Relaxed structures: Y2BiO2

In Y2BiO2, one Bi atom in 5 was replaced by Mn, As or W. All runs used one cell of 25 atoms, in which the atoms and the lattice relaxed.

Y2BiO2 (I4/mmm), relaxed in SG4 (VASP):
{"group": "I4/mmm", "cell": {"a": 3.834, "c": 13.341}, "sites": [["Bi", "2a", 0, 0, 0], ["O", "4d", 0, 0.5, 0.25], ["Y", "4e", 0, 0, 0.3321]]}

Mn substituting for Bi in Y2BiO2 (I4/mmm), 1 in 5, spin-polarized, relaxed in PBEsol (VASP):
{"group": "I4/m", "cell": {"a": 8.607, "c": 13.267}, "sites": [["Bi", "8h", 0.1477, 0.6828, 0.5], ["Mn", "2a", 0, 0, 0], ["O", "4d", 0, 0.5, 0.25], ["O", "16i", 0.0986, 0.1975, 0.2534], ["Y", "4e", 0, 0, 0.338], ["Y", "16i", 0.0993, 0.7003, 0.1694]]}

As substituting for Bi in Y2BiO2 (I4/mmm), 1 in 5, relaxed in PBEsol (VASP):
25
Lattice="-7.6579 3.8369 0 3.8304 7.6766 0 5.7441 1.9198 -6.6129" pbc="T T T"
Bi 1.859 5.692 -6.599
As -1.205 5.764 -6.599
Bi 5.647 5.811 -6.599
Bi 1.872 9.533 -6.599
Bi 5.745 9.685 -6.599
Y -0.042 3.862 -4.391
Y 3.778 3.858 -4.366
Y -0.044 7.656 -4.392
Y 3.779 7.689 -4.374
Y -0.044 11.506 -4.423
O 1.875 3.849 -3.27
O -1.964 3.852 -3.321
O -3.865 5.754 -3.335
O -0.03 5.762 -3.256
O 3.78 5.771 -3.264
O -1.958 7.678 -3.306
O 5.714 7.682 -3.33
O -0.039 9.606 -3.315
O 3.787 9.598 -3.279
O 1.879 7.674 -3.25
Y 1.87 1.899 -2.193
Y 1.869 5.749 -2.163
Y -1.965 5.769 -2.211
Y -1.955 9.619 -2.194
Y 1.864 9.615 -2.219

As substituting for Bi in Y2BiO2 (I4/mmm), 1 in 5, relaxed in r2SCAN (VASP):
25
Lattice="-7.7564 3.8728 0 3.8823 7.7538 0 5.8194 1.9405 -6.6868" pbc="T T T"
Bi 1.951 5.697 -6.673
As -0.991 5.804 -6.673
Bi 5.674 5.886 -6.673
Bi 1.872 9.601 -6.673
Bi 5.887 9.87 -6.673
Y -0.072 11.618 -4.47
Y -0.045 3.899 -4.435
Y 3.808 3.909 -4.371
Y -0.055 7.728 -4.44
Y 3.818 7.758 -4.407
O -2.002 3.897 -3.395
O -3.926 5.806 -3.367
O 5.778 7.759 -3.371
O -0.054 9.704 -3.368
O 1.883 3.891 -3.29
O -0.041 5.819 -3.288
O 3.817 5.837 -3.263
O -1.989 7.748 -3.346
O 1.893 7.746 -3.291
O 3.831 9.688 -3.313
Y -2.001 5.818 -2.252
Y 1.871 9.722 -2.287
Y 1.882 1.914 -2.218
Y 1.865 5.804 -2.189
Y -1.982 9.713 -2.223

W substituting for Bi in Y2BiO2 (I4/mmm), 1 in 5, relaxed in PBEsol (VASP):
{"group": "I4/m", "cell": {"a": 8.584, "c": 13.598}, "sites": [["Bi", "8h", 0.1664, 0.3147, 0], ["O", "4d", 0, 0.5, 0.25], ["O", "16i", 0.1013, 0.1964, 0.2646], ["W", "2a", 0, 0, 0], ["Y", "4e", 0, 0, 0.3448], ["Y", "16i", 0.0914, 0.7102, 0.1743]]}

W substituting for Bi in Y2BiO2 (I4/mmm), 1 in 5, relaxed in SG4 (VASP):
{"group": "I4/m", "cell": {"a": 8.568, "c": 13.612}, "sites": [["Bi", "8h", 0.1668, 0.3172, 0], ["O", "4d", 0, 0.5, 0.25], ["O", "16i", 0.1013, 0.1965, 0.2645], ["W", "2a", 0, 0, 0], ["Y", "4e", 0, 0, 0.3449], ["Y", "16i", 0.0915, 0.7101, 0.1742]]}
